Mg5S2SeTe2 (C2/m)

This crystal was modelled from Pb5S2SeTe2 (C2/m; itself made from PbS by substitution) by replacing Pb by Sn, then replacing Sn by Mg.

How was it computed?
r2SCAN: meta-GGA DFT (VASP), gave the structure
HSE06: hybrid DFT (VASP), at the r2SCAN geometry
PBEsol: plane-wave DFT (VASP), relaxed for itself

Computing times, on virtual CPUs of a shared Intel Xeon server
Method | k-points | One run
r2SCAN (VASP) | 8×8×8 | 6.1 min on 6 CPUs
PBEsol (VASP) | 8×8×8 | 5.1 min on 1 CPU
LMBJ (VASP) | 8×8×8 | 4.8 min on 2 CPUs
HSE06 (VASP) | 4×4×4 | 5.2 min on 16 CPUs
One run is the wall time to compute the 10-atom cell from scratch, at fixed geometry with those k-points, plus any analysis of its bands, orbitals and charges, which differs between methods.

Spin-orbit coupling is left out of the properties listed below, though the crystal holds Te. The formation energy's elemental references include the S8 molecule.

Where are the atoms?
The crystal is monoclinic (C2/m). Its primitive cell in fractional coordinates:
a, b, c = 3.929, 6.815, 8.827 Å; α, β, γ = 75.32°, 102.86°, 106.75°
S 0.2949 0.905 0.6848
S 0.7051 0.095 0.3152
Se 0.5 0.5 0.5
Te 0.101 0.3057 0.8963
Te 0.899 0.6943 0.1037
Mg 0.1103 0.8094 0.4112
Mg 0.8897 0.1906 0.5888
Mg 0.7072 0.6417 0.7727
Mg 0.5 0 0
Mg 0.2928 0.3583 0.2273

What does the calculation predict?
Property | r2SCAN | HSE06 | PBEsol
Band gap (eV) | 1.22 | 1.36 | 0.63
Formation energy (eV/atom) | −1.295 | n/a | −1.124
Volume per atom (Å³) | 21.61 | n/a | 21.28
Harmonic-mean electron mass (m_e) | 0.290 | n/a | 0.272
Harmonic-mean hole mass (m_e) | 0.43 | n/a | 0.41

In r2SCAN the gap is indirect; the valence edge is mainly Te p; the conduction edge is mainly Mg s.

What is known of its stability?
At 0 K, the machine-learned potential MACE-MPA-0 finds it unstable, with imaginary vibration at the zone centre (down to 98i cm⁻¹).